Crystal record: CaLa4N4 (I4/m)

The starting structure is a calculated one from the Alexandria database (agm006045337).

Method
The geometry is from r2SCAN (our DFT code, 500 eV cutoff) under symmetry constraints. Single-point runs followed with the hybrid HSE06 (our DFT code). Values from PBEsol (our DFT code) and the machine-learned potential PET-OMat-S follow a separate relaxation.

Computing times, on virtual CPUs of a shared AMD EPYC server
Method | k-points | One run
r2SCAN (our DFT code) | 7×7×7 | 91 s on 1 CPU
r2SCAN (VASP) | 7×7×7 | not given
PBEsol (our DFT code) | 7×7×7 | 42 s on 1 CPU
r2SCAN+SOC (our DFT code) | 7×7×7 | 2.7 min on 2 CPUs
HSE06 (our DFT code) | 7×7×7 | 2.2 min on 8 CPUs
PET-OMat-S | n/a | under 1 s on 1 CPU
One run is the wall time to compute the 9-atom cell from scratch, at fixed geometry with those k-points, plus any analysis of its bands, orbitals and charges, which differs between methods.

HSE06 tends to make a metal's bands too wide and its moments too large, so a GGA is often nearer to measurement. The density of states is a broadened average over interpolated bands, and can be 20% or more from the value at the Fermi level itself.

Properties
Property | r2SCAN | HSE06 | PBEsol | PET-OMat-S
Formation energy (eV/atom) | −1.311 | n/a | −1.197 | −1.195
Volume per atom (Å³) | 20.52 | n/a | 19.69 | 20.47
Bulk modulus (GPa) | n/a | n/a | 76 | 73
Density of states at E_F (states/eV per atom) | 0.52 | 0.42 | 0.57 | n/a
Shear modulus (GPa) | n/a | n/a | 49 | 42
Debye temperature from elasticity (K) | n/a | n/a | 345 | 322
Highest phonon at Γ (cm⁻¹) | n/a | n/a | 420 | 397

It has no band gap in r2SCAN. It has none in HSE06 either.

Stability
At 0 K, PBEsol finds no imaginary vibration at the zone centre.

Structure
data_CaLa4N4
_symmetry_space_group_name_H-M 'I4/m'
_symmetry_Int_Tables_number 87
_cell_length_a 8.329
_cell_length_b 8.329
_cell_length_c 5.323
_cell_angle_alpha 90
_cell_angle_beta 90
_cell_angle_gamma 90
loop_
_atom_site_label
_atom_site_fract_x
_atom_site_fract_y
_atom_site_fract_z
N1 0.3031 0.097 0
Ca1 0 0 0
La1 0.184 0.385 0